Relaxed structures: Ni2In3

Hydrostatic pressure was applied to Ni2In3. The atoms and the lattice relaxed at each pressure.

Ni2In3 (P-3m1), at 4 GPa, relaxed in PBEsol (VASP):
{"group": "P-3m1", "cell": {"a": 4.3, "c": 5.235}, "sites": [["In", "1a", 0, 0, 0], ["In", "2d", "1/3", "2/3", 0.6457], ["Ni", "2d", "1/3", "2/3", 0.1419]]}

Ni2In3 (P-3m1), at 8 GPa, relaxed in PBEsol (VASP):
{"group": "P-3m1", "cell": {"a": 4.258, "c": 5.19}, "sites": [["In", "1a", 0, 0, 0], ["In", "2d", "1/3", "2/3", 0.6453], ["Ni", "2d", "1/3", "2/3", 0.1424]]}

Ni2In3 (P-3m1), at 16 GPa, relaxed in PBEsol (VASP):
{"group": "P-3m1", "cell": {"a": 4.187, "c": 5.116}, "sites": [["In", "1a", 0, 0, 0], ["In", "2d", "1/3", "2/3", 0.6448], ["Ni", "2d", "1/3", "2/3", 0.1431]]}
